Relaxed structures: MoO3

A uniaxial stress strained a sheet of MoO3 in its plane, at right angles to a shortest lattice vector. Positive strain is tensile. The atoms and the rest of the lattice relaxed, so that the only stress is the imposed one.

A sheet of MoO3, -1% uniaxial strain in its plane, at right angles to a shortest lattice vector, relaxed in PBE (Quantum ESPRESSO):
8
Lattice="0 3.6845 0 -3.8901 0 0 0 0 19.268" pbc="T T F"
O -0.12 0.921 6.43
Mo -0.254 0.921 8.104
O -2.006 0.921 8.342
O -3.874 2.763 8.658
O -0.016 0.921 10.61
O -1.885 2.763 10.926
Mo -3.636 2.763 11.164
O -3.77 2.763 12.838

A sheet of MoO3, -0.5% uniaxial strain in its plane, at right angles to a shortest lattice vector, relaxed in PBE (Quantum ESPRESSO):
8
Lattice="0 3.6818 0 -3.9097 0 0 0 0 19.268" pbc="T T F"
O -0.122 0.92 6.436
Mo -0.266 0.92 8.11
O -2.015 0.92 8.339
O -3.895 2.761 8.665
O -0.015 0.92 10.603
O -1.894 2.761 10.929
Mo -3.643 2.761 11.159
O -3.788 2.761 12.832

A sheet of MoO3, +0.5% uniaxial strain in its plane, at right angles to a shortest lattice vector, relaxed in PBE (Quantum ESPRESSO):
8
Lattice="0 3.6768 0 -3.949 0 0 0 0 19.268" pbc="T T F"
O -0.126 0.919 6.448
Mo -0.289 0.919 8.12
O -2.034 0.919 8.334
O -3.938 2.758 8.677
O -0.011 0.919 10.591
O -1.915 2.758 10.934
Mo -3.66 2.758 11.148
O -3.823 2.758 12.82

A sheet of MoO3, +1% uniaxial strain in its plane, at right angles to a shortest lattice vector, relaxed in PBE (Quantum ESPRESSO) (doubtful):
8
Lattice="0 3.6746 0 -3.9687 0 0 0 0 19.268" pbc="T T F"
O -0.128 0.919 6.453
Mo -0.3 0.919 8.125
O -2.044 0.919 8.332
O -3.96 2.756 8.682
O -0.009 0.919 10.586
O -1.925 2.756 10.936
Mo -3.669 2.756 11.143
O -3.841 2.756 12.815

A sheet of MoO3, +1% uniaxial strain in its plane, at right angles to a shortest lattice vector, other dimensions held, relaxed in PBE (Quantum ESPRESSO):
8
Lattice="0 3.6792 0 -3.9687 0 0 0 0 19.268" pbc="T T F"
O -0.127 0.92 6.457
Mo -0.299 0.92 8.128
O -2.042 0.92 8.335
O -3.96 2.759 8.683
O -0.009 0.92 10.585
O -1.926 2.759 10.933
Mo -3.67 2.759 11.14
O -3.842 2.759 12.811
